Relaxed structures: TiV5Mn4

Films of TiV5Mn4 were cut with (110) or (101) faces. Each has the bulk's composition, and bare surfaces. Indices refer to the conventional cell of the ordered crystal (P4/mmm). On the cubic axes of the simpler crystal in which Ti and Mn aren't told apart, (110) is of the type {110} and (101) is of the type {510}. The in-plane lattice was held at the bulk's, and all atoms relaxed.

TiV5Mn4 (P4/mmm), relaxed in PBEsol:
{"group": "P4/mmm", "cell": {"a": 2.855, "c": 14.729}, "sites": [["Mn", "2g", 0, 0, 0.2108], ["Mn", "2g", 0, 0, 0.404], ["Ti", "1a", 0, 0, 0], ["V", "1d", 0.5, 0.5, 0.5], ["V", "2h", 0.5, 0.5, 0.1179], ["V", "2h", 0.5, 0.5, 0.3084]]}

The (110) surface of TiV5Mn4 (P4/mmm), 8.1 Å film, relaxed in r2SCAN:
40
Lattice="14.8744 0 0 0 4.0606 0 0 0 19.057" pbc="T T F"
V 1.912 0 6.513
V 4.644 0 6.511
V 7.437 0 6.515
V 10.231 0 6.511
V 12.963 0 6.513
Ti 0 2.03 6.451
Mn 3.17 2.03 6.64
Mn 11.704 2.03 6.64
Mn 6.014 2.03 6.654
Mn 8.86 2.03 6.654
Ti 0 0 8.43
Mn 3.125 0 8.5
Mn 6.004 0 8.52
Mn 8.87 0 8.52
Mn 11.75 0 8.5
V 1.723 2.03 8.477
V 4.592 2.03 8.506
V 7.437 2.03 8.505
V 10.283 2.03 8.506
V 13.151 2.03 8.477
Mn 6.004 2.03 10.537
Mn 8.87 2.03 10.537
V 1.723 0 10.58
V 4.592 0 10.551
V 7.437 0 10.552
V 10.283 0 10.551
V 13.151 0 10.58
Ti 0 2.03 10.627
Mn 3.125 2.03 10.557
Mn 11.75 2.03 10.557
Mn 3.17 0 12.417
Mn 6.014 0 12.403
Mn 8.86 0 12.403
Mn 11.704 0 12.417
V 1.912 2.03 12.544
V 4.644 2.03 12.546
V 7.437 2.03 12.542
V 10.231 2.03 12.546
V 12.963 2.03 12.544
Ti 0 0 12.606

The (110) surface of TiV5Mn4 (P4/mmm), 8.1 Å film, relaxed in PBEsol:
40
Lattice="14.7292 0 0 0 4.0379 0 0 0 19.057" pbc="T T F"
V 1.879 0 6.524
V 4.601 0 6.527
V 7.365 0 6.532
V 10.128 0 6.527
V 12.85 0 6.524
Ti 0 2.019 6.464
Mn 3.128 2.019 6.665
Mn 5.954 2.019 6.668
Mn 8.775 2.019 6.668
Mn 11.601 2.019 6.665
Ti 0 0 8.428
Mn 3.071 0 8.509
Mn 5.939 0 8.529
Mn 8.791 0 8.529
Mn 11.658 0 8.509
V 1.68 2.019 8.485
V 4.534 2.019 8.514
V 7.365 2.019 8.513
V 10.196 2.019 8.514
V 13.049 2.019 8.485
V 4.534 0 10.543
V 7.365 0 10.544
V 10.196 0 10.543
Mn 3.071 2.019 10.548
Mn 5.939 2.019 10.528
Mn 8.791 2.019 10.528
Mn 11.658 2.019 10.548
V 1.68 0 10.572
V 13.049 0 10.572
Ti 0 2.019 10.629
Mn 3.128 0 12.392
Mn 5.954 0 12.389
Mn 8.775 0 12.389
Mn 11.601 0 12.392
V 1.879 2.019 12.533
V 4.601 2.019 12.53
V 7.365 2.019 12.525
V 10.128 2.019 12.53
V 12.85 2.019 12.533
Ti 0 0 12.593

The (101) surface of TiV5Mn4 (P4/mmm), 11.2 Å film, relaxed in r2SCAN:
40
Lattice="15.149 0 0 0 2.8712 0 0 0 23.6744" pbc="T T F"
V 1.795 1.436 6.563
Mn 8.657 0 6.763
V 4.185 1.436 7.121
Mn 11.643 0 7.308
Ti 14.779 0 7.381
V 7.079 1.436 7.626
Mn 2.578 0 8.201
V 9.827 1.436 8.178
V 12.598 1.436 8.642
Mn 5.359 0 8.736
V 0.883 1.436 9.271
Mn 8.144 0 9.362
Mn 10.959 0 9.932
V 3.705 1.436 9.898
Ti 14.063 0 10.399
V 6.474 1.436 10.429
Mn 1.971 0 10.96
V 9.283 1.436 11.001
Mn 4.803 0 11.547
V 12.064 1.436 11.534
Mn 7.603 0 12.128
V 0.342 1.436 12.14
Mn 10.434 0 12.715
V 3.122 1.436 12.673
V 5.931 1.436 13.245
Ti 13.492 0 13.275
Mn 1.446 0 13.742
V 8.701 1.436 13.776
Mn 4.261 0 14.312
V 11.523 1.436 14.403
Mn 7.047 0 14.938
V 14.957 1.436 15.033
Mn 9.827 0 15.473
V 2.579 1.436 15.496
V 5.326 1.436 16.049
Ti 12.775 0 16.293
Mn 0.763 0 16.366
V 8.22 1.436 16.553
Mn 3.748 0 16.911
V 10.61 1.436 17.111

The (101) surface of TiV5Mn4 (P4/mmm), 11.2 Å film, relaxed in PBEsol:
40
Lattice="15.0034 0 0 0 2.8553 0 0 0 23.6744" pbc="T T F"
V 1.818 1.428 6.598
Mn 8.588 0 6.806
V 4.163 1.428 7.137
Mn 11.55 0 7.339
Ti 14.649 0 7.395
V 7.006 1.428 7.642
Mn 2.539 0 8.246
V 9.756 1.428 8.204
V 12.532 1.428 8.663
Mn 5.306 0 8.76
V 0.849 1.428 9.272
Mn 8.073 0 9.373
Mn 10.882 0 9.941
V 3.656 1.428 9.917
Ti 13.925 0 10.404
V 6.411 1.428 10.436
Mn 1.929 0 10.973
V 9.205 1.428 10.998
V 11.975 1.428 11.541
Mn 4.75 0 11.555
Mn 7.536 0 12.119
V 0.311 1.428 12.134
Mn 10.357 0 12.701
V 3.081 1.428 12.677
V 5.875 1.428 13.238
Ti 13.364 0 13.27
Mn 1.404 0 13.734
V 8.63 1.428 13.758
Mn 4.213 0 14.301
V 11.437 1.428 14.403
Mn 6.981 0 14.914
V 14.757 1.428 15.012
Mn 9.747 0 15.429
V 2.53 1.428 15.471
V 5.281 1.428 16.032
Mn 0.736 0 16.336
Ti 12.64 0 16.279
V 8.123 1.428 16.537
Mn 3.698 0 16.868
V 10.468 1.428 17.076
